Relaxed structures: TiAl2

In TiAl2, one Al atom in 18 was replaced by Hg or Pb. All runs used one cell of 27 atoms, in which the atoms and the lattice relaxed.

TiAl2 (I4/mmm), relaxed in r2SCAN (VASP):
{"group": "I4/mmm", "cell": {"a": 2.934, "c": 11.093}, "sites": [["Al", "4e", 0, 0, 0.3338], ["Ti", "2a", 0, 0, 0]]}

Hg substituting for Al in TiAl2 (I4/mmm), 1 in 18, relaxed in r2SCAN (VASP):
{"group": "I4mm", "cell": {"a": 8.641, "c": 11.702}, "sites": [["Al", "2a", 0, 0, 0.0007], ["Al", "8c", 0.167, 0.167, 0.4954], ["Al", "8c", 0.1684, 0.1684, 0.1677], ["Al", "8d", 0, 0.3357, 0.9986], ["Al", "8d", 0, 0.3372, 0.6687], ["Hg", "2a", 0, 0, 0.6644], ["Ti", "2a", 0, 0, 0.3293], ["Ti", "8c", 0.1683, 0.1683, 0.8387], ["Ti", "8d", 0, 0.3335, 0.3323]]}

Hg substituting for Al in TiAl2 (I4/mmm), 1 in 18, relaxed in PBEsol (VASP):
{"group": "I4mm", "cell": {"a": 8.572, "c": 11.808}, "sites": [["Al", "2a", 0, 0, 0.9987], ["Al", "8c", 0.167, 0.167, 0.494], ["Al", "8c", 0.1682, 0.1682, 0.1696], ["Al", "8d", 0, 0.3354, 0.9971], ["Al", "8d", 0, 0.3365, 0.6701], ["Hg", "2a", 0, 0, 0.6645], ["Ti", "2a", 0, 0, 0.3301], ["Ti", "8c", 0.1681, 0.1681, 0.8382], ["Ti", "8d", 0, 0.3335, 0.3326]]}

Pb substituting for Al in TiAl2 (I4/mmm), 1 in 18, relaxed in r2SCAN (VASP):
{"group": "I4mm", "cell": {"a": 8.823, "c": 11.375}, "sites": [["Al", "2a", 0, 0, 0.0002], ["Al", "8c", 0.1675, 0.1675, 0.1664], ["Al", "8c", 0.1699, 0.1699, 0.4957], ["Al", "8d", 0, 0.3336, 0.998], ["Al", "8d", 0, 0.3426, 0.6682], ["Pb", "2a", 0, 0, 0.668], ["Ti", "2a", 0, 0, 0.3292], ["Ti", "8c", 0.1697, 0.1697, 0.8378], ["Ti", "8d", 0, 0.3314, 0.3346]]}

Pb substituting for Al in TiAl2 (I4/mmm), 1 in 18, relaxed in PBEsol (VASP):
{"group": "I4mm", "cell": {"a": 8.703, "c": 11.621}, "sites": [["Al", "2a", 0, 0, 0.9992], ["Al", "8c", 0.1682, 0.1682, 0.4929], ["Al", "8c", 0.1688, 0.1688, 0.168], ["Al", "8d", 0, 0.3352, 0.9965], ["Al", "8d", 0, 0.3419, 0.6709], ["Pb", "2a", 0, 0, 0.6696], ["Ti", "2a", 0, 0, 0.3261], ["Ti", "8c", 0.1695, 0.1695, 0.8391], ["Ti", "8d", 0, 0.3313, 0.3339]]}
